Crystal record: Ta7W (P-4m2)

Ta7W was built from W (Pm-3n) by replacing 87.5% of the W by Ta in an ordered pattern.

VASP relaxed the cell in r2SCAN, with PBE PAW potentials (Ta_pv, W_sv), a 450 eV cutoff, Gaussian smearing of 0.1 eV. That geometry also served for the hybrid HSE06 (VASP). A copy was also relaxed with PBEsol (VASP) and the machine-learned potential PET-OMAD-S.

Computing times, on virtual CPUs of a shared Intel Xeon server
Method | k-points | One run
r2SCAN (VASP) | 8×8×8 | not given
r2SCAN (GPAW) | 8×8×8 | 5.8 min on 8 CPUs
PBEsol (VASP) | 8×8×8 | not given
revTPSS (VASP) | 8×8×8 | not given
MS-B86bl (VASP) | 8×8×8 | not given
HSE06 (VASP) | 6×6×6 | not given
PET-OMAD-S | n/a | under 1 s on 1 CPU
One run is the wall time to compute the 8-atom cell from scratch, at fixed geometry with those k-points, plus any analysis of its bands, orbitals and charges, which differs between methods. HSE06 (VASP) takes its exact exchange from every second k-point along each axis.

HSE06 tends to make a metal's bands too wide and its moments too large, so a GGA is often nearer to measurement. The density of states is a broadened average over interpolated bands, and can be 20% or more from the value at the Fermi level itself.

The crystal is tetragonal, P-4m2 (No. 115), with a = 5.287 Å, c = 5.217 Å. Its sites are Ta 2g (0, 1/2, 0.242), 4j (0.250, 0, 0.255), 1c (1/2, 1/2, 1/2); W 1b (1/2, 1/2, 0).

At 0 K, PET-OMAD-S finds no imaginary vibration in a supercell of 64 atoms. In r2SCAN it is unstable against its elements.

Property | r2SCAN | HSE06 | PBEsol | PET-OMAD-S
Formation energy (eV/atom) | 0.039 | n/a | 0.063 | 0.032
Volume per atom (Å³) | 18.23 | n/a | 17.83 | 17.69
Bulk modulus (GPa) | n/a | n/a | n/a | 196
Density of states within 0.4 eV of E_F (states/eV per atom) | 0.94 | 0.68 | 1.06 | n/a

It has no band gap in r2SCAN, and the states at the Fermi level are mainly Ta d. It has none in HSE06 either.